Relaxed structures: Zr4MnRh3

In Zr4MnRh3, one Zr atom in 16 (8-fold site) was replaced by Hf or Ta. All runs used one cell of 32 atoms, in which the atoms and the lattice relaxed.

Zr4MnRh3 (P4/mmm), relaxed in r2SCAN:
{"group": "P4/mmm", "cell": {"a": 3.274, "c": 12.86}, "sites": [["Mn", "1c", 0.5, 0.5, 0], ["Rh", "1d", 0.5, 0.5, 0.5], ["Rh", "2h", 0.5, 0.5, 0.2501], ["Zr", "2g", 0, 0, 0.1189], ["Zr", "2g", 0, 0, 0.3736]]}

Zr4MnRh3 (P4/mmm), relaxed in PBEsol:
{"group": "P4/mmm", "cell": {"a": 3.231, "c": 12.86}, "sites": [["Mn", "1c", 0.5, 0.5, 0], ["Rh", "1d", 0.5, 0.5, 0.5], ["Rh", "2h", 0.5, 0.5, 0.2483], ["Zr", "2g", 0, 0, 0.1183], ["Zr", "2g", 0, 0, 0.3732]]}

Zr4MnRh3 (P4/mmm), relaxed in r2SCAN+SOC:
{"group": "P4/mmm", "cell": {"a": 3.274, "c": 12.864}, "sites": [["Mn", "1c", 0.5, 0.5, 0], ["Rh", "1d", 0.5, 0.5, 0.5], ["Rh", "2h", 0.5, 0.5, 0.25], ["Zr", "2g", 0, 0, 0.1188], ["Zr", "2g", 0, 0, 0.3736]]}

Zr4MnRh3 (P4/mmm), relaxed in HSE06:
{"group": "P4/mmm", "cell": {"a": 3.277, "c": 12.76}, "sites": [["Mn", "1c", 0.5, 0.5, 0], ["Rh", "1d", 0.5, 0.5, 0.5], ["Rh", "2h", 0.5, 0.5, 0.2523], ["Zr", "2g", 0, 0, 0.119], ["Zr", "2g", 0, 0, 0.3737]]}

Hf substituting for Zr (8-fold site) in Zr4MnRh3 (P4/mmm), 1 in 16, relaxed in r2SCAN:
{"group": "I4mm", "cell": {"a": 6.547, "c": 25.697}, "sites": [["Hf", "2a", 0, 0, 0.1867], ["Mn", "8c", 0.25, 0.25, 0.5001], ["Rh", "8c", 0.2477, 0.2477, 0.2496], ["Rh", "8c", 0.2484, 0.2484, 0.1255], ["Rh", "8c", 0.2498, 0.2498, 0.8749], ["Zr", "2a", 0, 0, 0.0594], ["Zr", "2a", 0, 0, 0.3134], ["Zr", "2a", 0, 0, 0.4406], ["Zr", "2a", 0, 0, 0.5595], ["Zr", "2a", 0, 0, 0.6869], ["Zr", "2a", 0, 0, 0.8129], ["Zr", "2a", 0, 0, 0.9404], ["Zr", "4b", 0, 0.5, 0.0594], ["Zr", "4b", 0, 0.5, 0.1868], ["Zr", "4b", 0, 0.5, 0.3132], ["Zr", "4b", 0, 0.5, 0.4405]]}

Hf substituting for Zr (8-fold site) in Zr4MnRh3 (P4/mmm), 1 in 16, relaxed in PBEsol:
{"group": "I4mm", "cell": {"a": 6.461, "c": 25.7}, "sites": [["Hf", "2a", 0, 0, 0.1864], ["Mn", "8c", 0.25, 0.25, 0.5002], ["Rh", "8c", 0.2478, 0.2478, 0.2494], ["Rh", "8c", 0.2487, 0.2487, 0.1246], ["Rh", "8c", 0.2498, 0.2498, 0.8759], ["Zr", "2a", 0, 0, 0.0591], ["Zr", "2a", 0, 0, 0.3136], ["Zr", "2a", 0, 0, 0.4409], ["Zr", "2a", 0, 0, 0.5593], ["Zr", "2a", 0, 0, 0.6867], ["Zr", "2a", 0, 0, 0.8131], ["Zr", "2a", 0, 0, 0.9407], ["Zr", "4b", 0, 0.5, 0.0592], ["Zr", "4b", 0, 0.5, 0.1866], ["Zr", "4b", 0, 0.5, 0.3134], ["Zr", "4b", 0, 0.5, 0.4408]]}

Hf substituting for Zr (8-fold site) in Zr4MnRh3 (P4/mmm), 1 in 16, relaxed in r2SCAN+SOC:
{"group": "I4mm", "cell": {"a": 6.546, "c": 25.704}, "sites": [["Hf", "2a", 0, 0, 0.1867], ["Mn", "8c", 0.25, 0.25, 0.5001], ["Rh", "8c", 0.2476, 0.2476, 0.2495], ["Rh", "8c", 0.2484, 0.2484, 0.1255], ["Rh", "8c", 0.2498, 0.2498, 0.8749], ["Zr", "2a", 0, 0, 0.0594], ["Zr", "2a", 0, 0, 0.3133], ["Zr", "2a", 0, 0, 0.4406], ["Zr", "2a", 0, 0, 0.5595], ["Zr", "2a", 0, 0, 0.6869], ["Zr", "2a", 0, 0, 0.8129], ["Zr", "2a", 0, 0, 0.9405], ["Zr", "4b", 0, 0.5, 0.0594], ["Zr", "4b", 0, 0.5, 0.1868], ["Zr", "4b", 0, 0.5, 0.3132], ["Zr", "4b", 0, 0.5, 0.4405]]}

Hf substituting for Zr (8-fold site) in Zr4MnRh3 (P4/mmm), 1 in 16, relaxed in HSE06:
{"group": "I4mm", "cell": {"a": 6.55, "c": 25.529}, "sites": [["Hf", "2a", 0, 0, 0.1868], ["Mn", "8c", 0.25, 0.25, 0], ["Rh", "8c", 0.2485, 0.2485, 0.2498], ["Rh", "8c", 0.249, 0.249, 0.1264], ["Rh", "8c", 0.2498, 0.2498, 0.8738], ["Zr", "2a", 0, 0, 0.0595], ["Zr", "2a", 0, 0, 0.3133], ["Zr", "2a", 0, 0, 0.4405], ["Zr", "2a", 0, 0, 0.5594], ["Zr", "2a", 0, 0, 0.6869], ["Zr", "2a", 0, 0, 0.8131], ["Zr", "2a", 0, 0, 0.9404], ["Zr", "4b", 0, 0.5, 0.0594], ["Zr", "4b", 0, 0.5, 0.1869], ["Zr", "4b", 0, 0.5, 0.3133], ["Zr", "4b", 0, 0.5, 0.4405]]}

Ta substituting for Zr (8-fold site) in Zr4MnRh3 (P4/mmm), 1 in 16, relaxed in r2SCAN:
{"group": "I4mm", "cell": {"a": 6.537, "c": 25.662}, "sites": [["Mn", "8c", 0.2497, 0.2497, 0.5003], ["Rh", "8c", 0.2404, 0.2404, 0.2487], ["Rh", "8c", 0.2442, 0.2442, 0.1261], ["Rh", "8c", 0.2486, 0.2486, 0.8748], ["Ta", "2a", 0, 0, 0.1865], ["Zr", "2a", 0, 0, 0.0595], ["Zr", "2a", 0, 0, 0.3138], ["Zr", "2a", 0, 0, 0.441], ["Zr", "2a", 0, 0, 0.5602], ["Zr", "2a", 0, 0, 0.6873], ["Zr", "2a", 0, 0, 0.8117], ["Zr", "2a", 0, 0, 0.9403], ["Zr", "4b", 0, 0.5, 0.0597], ["Zr", "4b", 0, 0.5, 0.1869], ["Zr", "4b", 0, 0.5, 0.3129], ["Zr", "4b", 0, 0.5, 0.4406]]}

Ta substituting for Zr (8-fold site) in Zr4MnRh3 (P4/mmm), 1 in 16, relaxed in PBEsol:
{"group": "I4mm", "cell": {"a": 6.437, "c": 25.782}, "sites": [["Mn", "8c", 0.2496, 0.2496, 0.5004], ["Rh", "8c", 0.2412, 0.2412, 0.2485], ["Rh", "8c", 0.2454, 0.2454, 0.125], ["Rh", "8c", 0.2485, 0.2485, 0.876], ["Ta", "2a", 0, 0, 0.186], ["Zr", "2a", 0, 0, 0.0591], ["Zr", "2a", 0, 0, 0.3141], ["Zr", "2a", 0, 0, 0.4412], ["Zr", "2a", 0, 0, 0.5596], ["Zr", "2a", 0, 0, 0.6873], ["Zr", "2a", 0, 0, 0.8123], ["Zr", "2a", 0, 0, 0.9409], ["Zr", "4b", 0, 0.5, 0.0592], ["Zr", "4b", 0, 0.5, 0.1866], ["Zr", "4b", 0, 0.5, 0.3132], ["Zr", "4b", 0, 0.5, 0.4411]]}

Ta substituting for Zr (8-fold site) in Zr4MnRh3 (P4/mmm), 1 in 16, relaxed in r2SCAN+SOC:
{"group": "I4mm", "cell": {"a": 6.537, "c": 25.663}, "sites": [["Mn", "8c", 0.2497, 0.2497, 0.5003], ["Rh", "8c", 0.2405, 0.2405, 0.2486], ["Rh", "8c", 0.2443, 0.2443, 0.1261], ["Rh", "8c", 0.2486, 0.2486, 0.8748], ["Ta", "2a", 0, 0, 0.1865], ["Zr", "2a", 0, 0, 0.0596], ["Zr", "2a", 0, 0, 0.3138], ["Zr", "2a", 0, 0, 0.441], ["Zr", "2a", 0, 0, 0.5601], ["Zr", "2a", 0, 0, 0.6873], ["Zr", "2a", 0, 0, 0.8117], ["Zr", "2a", 0, 0, 0.9403], ["Zr", "4b", 0, 0.5, 0.0597], ["Zr", "4b", 0, 0.5, 0.1869], ["Zr", "4b", 0, 0.5, 0.3129], ["Zr", "4b", 0, 0.5, 0.4406]]}

Ta substituting for Zr (8-fold site) in Zr4MnRh3 (P4/mmm), 1 in 16, relaxed in HSE06:
{"group": "I4mm", "cell": {"a": 6.551, "c": 25.408}, "sites": [["Mn", "8c", 0.2498, 0.2498, 0.5003], ["Rh", "8c", 0.24, 0.24, 0.2488], ["Rh", "8c", 0.2444, 0.2444, 0.1272], ["Rh", "8c", 0.2487, 0.2487, 0.8736], ["Ta", "2a", 0, 0, 0.1866], ["Zr", "2a", 0, 0, 0.0598], ["Zr", "2a", 0, 0, 0.3138], ["Zr", "2a", 0, 0, 0.441], ["Zr", "2a", 0, 0, 0.5604], ["Zr", "2a", 0, 0, 0.6873], ["Zr", "2a", 0, 0, 0.8112], ["Zr", "2a", 0, 0, 0.9401], ["Zr", "4b", 0, 0.5, 0.0599], ["Zr", "4b", 0, 0.5, 0.1871], ["Zr", "4b", 0, 0.5, 0.3127], ["Zr", "4b", 0, 0.5, 0.4405]]}
